Crystal record: HoFeB4 (Pbam)

The starting structure is Materials Project mp-1212115.

VASP relaxed the atoms and the lattice in PBE, with PBE PAW potentials (B, Fe_pv, Ho_3), a 520 eV cutoff, Gaussian smearing of 0.1 eV and 5×3×8 k-points along the computed cell's own vectors. The spins are collinear and spin–orbit coupling is left out, so no moment has an orbital part. An atom's moment is the part within a sphere round it, so the atoms' moments needn't add up to the cell's.

Computing times, on virtual CPUs of a shared server
Method | k-points | Work | Runs | Total CPU time
PBE (VASP) | 5×3×8 | 1 cell of 24 atoms, relaxed | 4 | 2.1 h
A total includes any relaxation, mostly from another method's geometry, and further runs for band edges, spin states, other properties or references, whose cells and meshes can differ.

The 4f electrons of Ho are frozen in the core, as in Ho³⁺, so no computed moment includes theirs. By Hund's rules the free ion has 10 μB, from spin and orbit together, and a crystal's field can lower that. The PBE formation energy is against the pure elements, each relaxed by the same method, and has no fitted corrections. In a test on known compounds, such values lay typically 0.05 eV per atom from measured enthalpies, and over 0.18 in one case of ten. It doesn't show whether the crystal is stable against other compounds.

The crystal is orthorhombic, Pbam (No. 55), with a = 5.875 Å, b = 11.364 Å, c = 3.363 Å. These and the sites are of the conventional cell, and the computed one has 24 atoms.

Element | Site | Position | Spin moment in PBE, without the 4f electrons of Ho (μB)
B | 4g | 0.1114, 0.0461, 0 | 0.00
B | 4g | 0.1389, 0.4683, 0 | 0.00
B | 4g | 0.0243, 0.1905, 0 | 0.00
B | 4g | 0.2176, 0.3163, 0 | 0.00
Fe | 4h | 0.3671, 0.4116, 1/2 | 0.00
Ho | 4h | 0.3733, 0.1503, 1/2 | 0.00

Net spin moment of the 24-atom cell, without the 4f electrons of Ho: PBE gives 0.00 μB
Formation energy: PBE gives −0.631 eV/atom
Volume: PBE gives 9.35 Å³ per atom

In PBE the state given has no atom with a moment of 0.1 μB or more, and no gap or one of under 0.1 eV. Its spins started with sizes of 3 μB on Fe. The crystal was first relaxed from a start with parallel spins, and two other patterns of signs were then tried at that geometry. Both ended with much the same moments as the first. An order that wasn't tried may lie lower. The relaxation kept the symmetry of the atoms and their starting spins. Any distortions of under 0.02 Å were then averaged out.